Relaxed structures: NbV2Si6

Films of NbV2Si6 with (001) faces were cut to different thicknesses. Each has the bulk's composition, and bare surfaces. Indices refer to the conventional cell of the ordered crystal (C222). On the hexagonal axes of the simpler crystal in which V and Nb aren't told apart, (001) is of the type {0001}. The in-plane lattice was held at the bulk's, and all atoms relaxed.

The (001) surface of NbV2Si6 (C222), 6.5 Å film, relaxed in PBE (GPAW):
9
Lattice="4.6589 0 0 -2.2977 4.0528 0 0 0 17.3789" pbc="T T F"
Si -0.081 1.321 6.447
Si 2.442 2.732 6.447
V 2.329 0 6.666
Si 3.539 0.652 8.689
Nb 1.181 2.026 8.689
Si -1.178 3.401 8.689
V -1.149 2.026 10.713
Si 1.189 0.581 10.932
Si 1.172 3.472 10.932

The (001) surface of NbV2Si6 (C222), 19.4 Å film, relaxed in PBE (GPAW):
27
Lattice="4.6589 0 0 -2.2977 4.0528 0 0 0 30.292" pbc="T T F"
Si -0.088 1.319 6.432
Si 2.449 2.734 6.432
V 2.329 0 6.677
Si 3.544 0.658 8.695
Nb 1.181 2.026 8.656
Si -1.183 3.394 8.695
V -1.149 2.026 10.836
Si 1.155 0.635 10.871
Si 1.206 3.418 10.871
V 2.329 0 13.001
Si -0.015 1.304 12.953
Si 2.376 2.749 12.953
Si 3.53 0.658 15.146
Nb 1.181 2.026 15.146
Si -1.169 3.395 15.146
Si 1.141 0.63 17.339
V -1.149 2.026 17.291
Si 1.22 3.423 17.339
Si -0.018 1.318 19.421
Si 2.379 2.735 19.421
V 2.329 0 19.456
Si 3.536 0.645 21.597
Nb 1.181 2.026 21.636
Si -1.175 3.407 21.597
V -1.149 2.026 23.615
Si 1.191 0.574 23.86
Si 1.17 3.479 23.86
